Relaxed structures: Ga3Al3As2Sb4

In Ga3Al3As2Sb4, one As atom in 8 was replaced by C or Si. All runs used one cell of 48 atoms, in which the atoms and the lattice relaxed.

Ga3Al3As2Sb4 (Pmm2), relaxed in r2SCAN+D4:
{"group": "Pmm2", "cell": {"a": 4.222, "b": 12.697, "c": 5.96}, "sites": [["Al", "1c", 0.5, 0, 0.5114], ["Al", "2h", 0.5, 0.3361, 0.4759], ["As", "2g", 0, 0.3386, 0.2505], ["Ga", "1b", 0, 0.5, 0.0123], ["Ga", "2g", 0, 0.1785, 0.0114], ["Sb", "1a", 0, 0, 0.2486], ["Sb", "1d", 0.5, 0.5, 0.7492], ["Sb", "2h", 0.5, 0.1736, 0.7514]]}

C substituting for As in Ga3Al3As2Sb4 (Pmm2), 1 in 8, relaxed in r2SCAN:
48
Lattice="-8.3701 0.0008 -5.9455 8.3701 0.0008 -5.9455 0 -12.6445 0.0017" pbc="T T T"
Ga 0 -10.362 -11.789
Ga 0 -5.962 -11.588
Ga 0 -2.624 -11.587
Sb 0 -0.082 -10.465
As 0 -8.269 -10.414
C 0 -4.284 -10.389
Al -1.705 -4.259 -9.295
Al 1.705 -4.259 -9.295
Al -2.092 -8.359 -9.07
Al 2.092 -8.359 -9.07
Al -2.082 -0.02 -8.853
Al 2.082 -0.02 -8.853
Sb -2.062 -6.245 -7.5
Sb 2.062 -6.245 -7.5
Sb -2.057 -2.267 -7.508
Sb 2.057 -2.267 -7.508
Sb -6.263 -10.444 -7.398
Sb -2.101 -10.445 -7.446
Sb 2.101 -10.445 -7.446
Sb 6.263 -10.444 -7.398
Sb -6.345 -6.282 -7.373
Sb 6.345 -6.282 -7.373
Sb -6.348 -2.242 -7.362
Sb 6.348 -2.242 -7.362
Ga 0 -10.385 -5.883
Ga -4.171 -6.263 -5.918
Ga 0 -6.325 -5.888
Ga 4.171 -6.263 -5.918
Ga -4.162 -2.315 -5.921
Ga 0 -2.265 -5.884
Ga 4.162 -2.315 -5.921
Ga -4.157 -10.386 -5.826
Ga 4.157 -10.386 -5.826
As 0 -8.365 -4.455
As -4.156 -8.317 -4.461
As 4.156 -8.317 -4.461
Sb -4.15 -0.047 -4.475
Sb 0 -0.002 -4.478
Sb 4.15 -0.047 -4.475
As -4.302 -4.279 -4.435
As 0 -4.285 -4.448
As 4.302 -4.279 -4.435
Al -2.073 -8.36 -3.077
Al 2.073 -8.36 -3.077
Al -2.153 -4.257 -3.12
Al 2.153 -4.257 -3.12
Al -2.066 -0.031 -2.84
Al 2.066 -0.031 -2.84

C substituting for As in Ga3Al3As2Sb4 (Pmm2), 1 in 8, relaxed in PBEsol:
48
Lattice="-8.3436 0.0008 -5.9298 8.3436 0.0008 -5.9298 0 -12.5983 0.0018" pbc="T T T"
Ga 0 -10.321 -11.758
Ga 0 -5.94 -11.55
Ga 0 -2.616 -11.55
Sb 0 -0.087 -10.451
As 0 -8.232 -10.391
C 0 -4.27 -10.368
Al -1.695 -4.244 -9.276
Al 1.695 -4.244 -9.276
Al -2.087 -8.324 -9.046
Al 2.087 -8.324 -9.046
Al -2.074 -0.023 -8.832
Al 2.074 -0.023 -8.832
Sb -2.056 -6.213 -7.479
Sb 2.056 -6.213 -7.479
Sb -2.05 -2.267 -7.49
Sb 2.05 -2.267 -7.49
Sb -6.239 -10.405 -7.375
Sb -2.098 -10.406 -7.428
Sb 2.098 -10.406 -7.428
Sb 6.239 -10.405 -7.375
Sb -6.333 -6.258 -7.347
Sb 6.333 -6.258 -7.347
Sb -6.336 -2.236 -7.336
Sb 6.336 -2.236 -7.336
Ga 0 -10.347 -5.873
Ga 0 -6.301 -5.871
Ga -4.16 -6.235 -5.905
Ga 4.16 -6.235 -5.905
Ga -4.149 -2.311 -5.909
Ga 0 -2.26 -5.867
Ga 4.149 -2.311 -5.909
Ga -4.141 -10.349 -5.804
Ga 4.141 -10.349 -5.804
As -4.141 -8.279 -4.451
As 4.141 -8.279 -4.451
Sb -4.134 -0.053 -4.467
Sb 4.134 -0.053 -4.467
Sb 0 -0.001 -4.474
As 0 -8.335 -4.446
As -4.296 -4.264 -4.415
As 0 -4.272 -4.433
As 4.296 -4.264 -4.415
Al -2.066 -8.327 -3.068
Al 2.066 -8.327 -3.068
Al -2.148 -4.242 -3.112
Al 2.148 -4.242 -3.112
Al -2.057 -0.033 -2.83
Al 2.057 -0.033 -2.83

C substituting for As in Ga3Al3As2Sb4 (Pmm2), 1 in 8, relaxed in r2SCAN+D4:
48
Lattice="-8.3395 0.0008 -5.9199 8.3395 0.0008 -5.9199 0 -12.5977 0.0016" pbc="T T T"
Ga 0 -10.323 -11.737
Ga 0 -5.942 -11.539
Ga 0 -2.613 -11.536
As 0 -8.237 -10.371
Sb 0 -0.083 -10.423
C 0 -4.269 -10.344
Al -1.701 -4.244 -9.255
Al 1.701 -4.244 -9.255
Al -2.085 -8.326 -9.032
Al 2.085 -8.326 -9.032
Al -2.075 -0.021 -8.814
Al 2.075 -0.021 -8.814
Sb -2.056 -6.22 -7.466
Sb 2.056 -6.22 -7.466
Sb -2.05 -2.261 -7.475
Sb 2.05 -2.261 -7.475
Sb -6.239 -10.405 -7.366
Sb -2.094 -10.405 -7.416
Sb 2.094 -10.405 -7.416
Sb 6.239 -10.405 -7.366
Sb -6.323 -6.259 -7.34
Sb 6.323 -6.259 -7.34
Sb -6.327 -2.235 -7.33
Sb 6.327 -2.235 -7.33
Ga 0 -10.346 -5.859
Ga 0 -6.302 -5.863
Ga -4.157 -6.24 -5.893
Ga 4.157 -6.24 -5.893
Ga -4.147 -2.307 -5.895
Ga 0 -2.258 -5.858
Ga 4.147 -2.307 -5.895
Ga -4.142 -10.347 -5.8
Ga 4.142 -10.347 -5.8
Sb -4.134 -0.047 -4.457
Sb 0 -0.001 -4.461
Sb 4.134 -0.047 -4.457
As -4.14 -8.284 -4.442
As 0 -8.334 -4.436
As 4.14 -8.284 -4.442
As -4.287 -4.264 -4.414
As 0 -4.271 -4.428
As 4.287 -4.264 -4.414
Al -2.065 -8.328 -3.065
Al 2.065 -8.328 -3.065
Al -2.146 -4.242 -3.108
Al 2.146 -4.242 -3.108
Al -2.058 -0.031 -2.826
Al 2.058 -0.031 -2.826

Si substituting for As in Ga3Al3As2Sb4 (Pmm2), 1 in 8, relaxed in r2SCAN:
48
Lattice="-8.4484 0.0006 -5.9973 8.4484 0.0006 -5.9973 0 -12.7392 0.0013" pbc="T T T"
Ga 0 -10.465 -11.908
Ga 0 -6.292 -11.87
Ga 0 -2.355 -11.869
As 0 -8.419 -10.511
Si 0 -4.317 -10.478
Sb 0 -0.016 -10.535
Al -2.086 -4.287 -9.171
Al 2.086 -4.287 -9.171
Al -2.097 -8.447 -9.14
Al 2.097 -8.447 -9.14
Al -2.095 -0.005 -8.913
Al 2.095 -0.005 -8.913
Sb -2.113 -10.525 -7.488
Sb 2.113 -10.525 -7.488
Sb -2.124 -6.361 -7.497
Sb 2.124 -6.361 -7.497
Sb -2.126 -2.222 -7.489
Sb 2.126 -2.222 -7.489
Ga -4.231 -10.462 -5.925
Ga 0 -10.46 -5.92
Ga 4.231 -10.462 -5.925
Ga -4.236 -6.367 -5.93
Ga 0 -6.365 -5.939
Ga 4.236 -6.367 -5.93
Ga -4.238 -2.28 -5.921
Ga 0 -2.28 -5.933
Ga 4.238 -2.28 -5.921
Sb -4.238 -12.737 -4.512
Sb 4.238 -12.737 -4.512
As -4.236 -8.426 -4.497
As 0 -8.42 -4.498
As 4.236 -8.426 -4.497
As -4.218 -4.315 -4.492
As 0 -4.313 -4.498
As 4.218 -4.315 -4.492
Sb 0 -0.002 -4.515
Al -2.12 -8.445 -3.149
Al 2.12 -8.445 -3.149
Al -2.112 -4.286 -3.142
Al 2.112 -4.286 -3.142
Al -2.121 -0.001 -2.925
Al 2.121 -0.001 -2.925
Sb -2.106 -10.523 -1.498
Sb 2.106 -10.523 -1.498
Sb -2.093 -6.374 -1.502
Sb 2.093 -6.374 -1.502
Sb -2.094 -2.205 -1.495
Sb 2.094 -2.205 -1.495

Si substituting for As in Ga3Al3As2Sb4 (Pmm2), 1 in 8, relaxed in PBEsol:
48
Lattice="-8.4245 0.0006 -5.9776 8.4245 0.0006 -5.9776 0 -12.7055 0.0013" pbc="T T T"
Ga 0 -10.438 -11.868
Ga 0 -6.277 -11.831
Ga 0 -2.351 -11.827
As 0 -8.395 -10.481
Sb 0 -0.018 -10.508
Si 0 -4.309 -10.442
Al -2.09 -8.423 -9.109
Al 2.09 -8.423 -9.109
Al -2.081 -4.276 -9.142
Al 2.081 -4.276 -9.142
Al -2.087 -0.006 -8.882
Al 2.087 -0.006 -8.882
Sb -2.107 -10.496 -7.461
Sb 2.107 -10.496 -7.461
Sb -2.12 -6.342 -7.47
Sb 2.12 -6.342 -7.47
Sb -2.122 -2.219 -7.463
Sb 2.122 -2.219 -7.463
Ga -4.221 -10.434 -5.904
Ga 0 -10.432 -5.898
Ga 4.221 -10.434 -5.904
Ga -4.225 -6.35 -5.91
Ga 4.225 -6.35 -5.91
Ga 0 -6.347 -5.92
Ga -4.228 -2.274 -5.9
Ga 0 -2.274 -5.914
Ga 4.228 -2.274 -5.9
Sb -4.229 -12.704 -4.503
Sb 4.229 -12.704 -4.503
As -4.226 -8.403 -4.483
As 0 -8.394 -4.485
As 4.226 -8.403 -4.483
As -4.206 -4.305 -4.477
As 0 -4.302 -4.485
As 4.206 -4.305 -4.477
Sb 0 -0.003 -4.506
Al -2.115 -8.421 -3.14
Al 2.115 -8.421 -3.14
Al -2.105 -4.274 -3.131
Al 2.105 -4.274 -3.131
Al -2.116 0 -2.917
Al 2.116 0 -2.917
Sb -2.099 -10.494 -1.493
Sb 2.099 -10.494 -1.493
Sb -2.085 -6.357 -1.494
Sb 2.085 -6.357 -1.494
Sb -2.085 -2.199 -1.488
Sb 2.085 -2.199 -1.488

Si substituting for As in Ga3Al3As2Sb4 (Pmm2), 1 in 8, relaxed in r2SCAN+D4:
48
Lattice="-8.4157 0.0006 -5.9741 8.4157 0.0006 -5.9741 0 -12.6901 0.0012" pbc="T T T"
Ga 0 -10.424 -11.862
Ga 0 -6.269 -11.824
Ga 0 -2.346 -11.822
As 0 -8.386 -10.471
Sb 0 -0.016 -10.496
Si 0 -4.301 -10.437
Al -2.089 -8.413 -9.106
Al 2.089 -8.413 -9.106
Al -2.079 -4.271 -9.136
Al 2.079 -4.271 -9.136
Al -2.086 -0.005 -8.878
Al 2.086 -0.005 -8.878
Sb -2.105 -10.483 -7.459
Sb 2.105 -10.483 -7.459
Sb -2.117 -6.336 -7.467
Sb 2.117 -6.336 -7.467
Sb -2.118 -2.215 -7.46
Sb 2.118 -2.215 -7.46
Ga -4.215 -10.421 -5.901
Ga 0 -10.419 -5.896
Ga 4.215 -10.421 -5.901
Ga -4.22 -6.342 -5.906
Ga 0 -6.34 -5.916
Ga 4.22 -6.342 -5.906
Ga -4.222 -2.272 -5.897
Ga 0 -2.272 -5.91
Ga 4.222 -2.272 -5.897
Sb -4.222 -12.688 -4.497
Sb 4.222 -12.688 -4.497
As -4.22 -8.393 -4.479
As 0 -8.386 -4.48
As 4.22 -8.393 -4.479
As -4.201 -4.299 -4.473
As 0 -4.297 -4.48
As 4.201 -4.299 -4.473
Sb 0 -0.002 -4.5
Al -2.112 -8.411 -3.138
Al 2.112 -8.411 -3.138
Al -2.103 -4.27 -3.13
Al 2.103 -4.27 -3.13
Al -2.113 -0.001 -2.914
Al 2.113 -0.001 -2.914
Sb -2.097 -10.481 -1.493
Sb 2.097 -10.481 -1.493
Sb -2.084 -6.349 -1.496
Sb 2.084 -6.349 -1.496
Sb -2.085 -2.197 -1.489
Sb 2.085 -2.197 -1.489
